Relaxed structures: Pb2SSe

Hydrostatic pressure was applied to Pb2SSe. The atoms and the lattice relaxed at each pressure.

Pb2SSe (R-3m), relaxed in LAK (VASP):
{"group": "R-3m", "cell": {"a": 4.377, "c": 21.45}, "sites": [["Pb", "6c", 0, 0, 0.2531], ["S", "3a", 0, 0, 0], ["Se", "3b", 0, 0, 0.5]]}

Pb2SSe (R-3m), at 1.5 GPa, relaxed in PBEsol (ABINIT):
{"group": "R-3m", "cell": {"a": 4.212, "c": 20.612}, "sites": [["Pb", "6c", 0, 0, 0.2533], ["S", "3a", 0, 0, 0], ["Se", "3b", 0, 0, 0.5]]}

Pb2SSe (R-3m), at 1.5 GPa, relaxed in LAK (VASP):
{"group": "R-3m", "cell": {"a": 4.336, "c": 21.25}, "sites": [["Pb", "6c", 0, 0, 0.2531], ["S", "3a", 0, 0, 0], ["Se", "3b", 0, 0, 0.5]]}

Pb2SSe (R-3m), at 1.5 GPa, relaxed in PBE (CP2K):
{"group": "R-3m", "cell": {"a": 4.28, "c": 20.955}, "sites": [["Pb", "6c", 0, 0, 0.253], ["S", "3a", 0, 0, 0], ["Se", "3b", 0, 0, 0.5]]}

Pb2SSe (R-3m), at 3 GPa, relaxed in PBEsol (ABINIT):
{"group": "R-3m", "cell": {"a": 4.179, "c": 20.455}, "sites": [["Pb", "6c", 0, 0, 0.2533], ["S", "3a", 0, 0, 0], ["Se", "3b", 0, 0, 0.5]]}

Pb2SSe (R-3m), at 3 GPa, relaxed in LAK (VASP):
{"group": "R-3m", "cell": {"a": 4.3, "c": 21.071}, "sites": [["Pb", "6c", 0, 0, 0.2532], ["S", "3a", 0, 0, 0], ["Se", "3b", 0, 0, 0.5]]}

Pb2SSe (R-3m), at 3 GPa, relaxed in PBE (CP2K):
{"group": "R-3m", "cell": {"a": 4.244, "c": 20.777}, "sites": [["Pb", "6c", 0, 0, 0.2531], ["S", "3a", 0, 0, 0], ["Se", "3b", 0, 0, 0.5]]}

Pb2SSe (R-3m), at 4.5 GPa, relaxed in PBEsol (ABINIT):
{"group": "R-3m", "cell": {"a": 4.151, "c": 20.304}, "sites": [["Pb", "6c", 0, 0, 0.2534], ["S", "3a", 0, 0, 0], ["Se", "3b", 0, 0, 0.5]]}

Pb2SSe (R-3m), at 4.5 GPa, relaxed in LDA (VASP):
{"group": "R-3m", "cell": {"a": 4.123, "c": 20.168}, "sites": [["Pb", "6c", 0, 0, 0.2534], ["S", "3a", 0, 0, 0], ["Se", "3b", 0, 0, 0.5]]}

Pb2SSe (R-3m), at 4.5 GPa, relaxed in LAK (VASP):
{"group": "R-3m", "cell": {"a": 4.268, "c": 20.909}, "sites": [["Pb", "6c", 0, 0, 0.2532], ["S", "3a", 0, 0, 0], ["Se", "3b", 0, 0, 0.5]]}

Pb2SSe (R-3m), at 4.5 GPa, relaxed in PBE (CP2K):
{"group": "R-3m", "cell": {"a": 4.212, "c": 20.617}, "sites": [["Pb", "6c", 0, 0, 0.2531], ["S", "3a", 0, 0, 0], ["Se", "3b", 0, 0, 0.5]]}
